Crystal record: Mg4Te3S (P-43m)

This crystal was built from MgTe (F-43m) by replacing 25% of the Te by S in an ordered pattern.

Method
VASP relaxed the cell in r2SCAN, with PBE PAW potentials (Mg, S, Te), a 450 eV cutoff, Gaussian smearing of 0.02 eV. That geometry also served for the hybrid HSE06 (VASP).

Computing times, on virtual CPUs of a shared Intel Xeon server
Method | k-points | One run
r2SCAN (VASP) | 4×4×4 | not given
MS2 (GPAW) | 4×4×4 | 4.7 min on 2 CPUs
HSE06 (VASP) | 2×2×2 | not given
One run is the wall time to compute the 8-atom cell from scratch, at fixed geometry with those k-points, plus any analysis of its bands, orbitals and charges, which differs between methods.

Spin-orbit coupling is left out of the properties listed below, though the crystal holds Te. The formation energy's elemental references include the S8 molecule. For the thermal conductivity, force constants were fitted to randomly displaced supercells, with k-meshes of their own, for the phonons' Boltzmann equation with three-phonon, four-phonon and isotope scattering. The crystal is perfect, ordered and at its 0 K volume, and conduction and scattering by electrons are left out. With r2SCAN or PBEsol, half of about 90 measured crystals came within a fifth and nine in ten within a factor of 2, not counting the softest and most anharmonic, for which no value is given. Where no program gave Born charges under r2SCAN, PBEsol's were used, which in eleven tests changed a value by up to 4%. A random alloy can conduct several times less than an ordered one, and tens of times less if its masses differ widely. A learned potential lacks long-range dipole forces, and is typically 10 to 25% from DFT.

Structure
The crystal is cubic (P-43m). Its primitive cell in extended XYZ format, in Å:
8
Lattice="6.2521 0 0 0 -6.2521 0 0 0 -6.2521" pbc="T T T"
Mg 6.139 -0.113 -0.113
Mg 6.139 -3.013 -3.013
Mg 3.239 -0.113 -3.013
Mg 3.239 -3.013 -0.113
S 4.689 -1.563 -1.563
Te 4.689 -4.689 -4.689
Te 1.563 -1.563 -4.689
Te 1.563 -4.689 -1.563

Stability
At 0 K, r2SCAN finds no imaginary vibration at the zone centre. Its r2SCAN energy of mixing from MgTe and MgS in the F-43m structure is +35 meV/atom.

Properties
Band gap (eV): r2SCAN gives 2.55, HSE06 gives 2.84
Formation energy (eV/atom): r2SCAN gives −1.171
Volume per atom (Å³): r2SCAN gives 30.55
Mean lattice thermal conductivity at 300 K (W/(m K)): r2SCAN gives 10.5

In r2SCAN the gap is nearly direct in this ordered cell; the valence edge is mainly Te p; the conduction edge is mainly Mg s, Te s and S s. PBEsol in the program VASP disagrees on the mean lattice thermal conductivity at 300 K, giving 6.9 W/(m K). Local-orbital vdW-DF2 in the program SIESTA disagrees on the volume per atom, giving 33.00 Å³.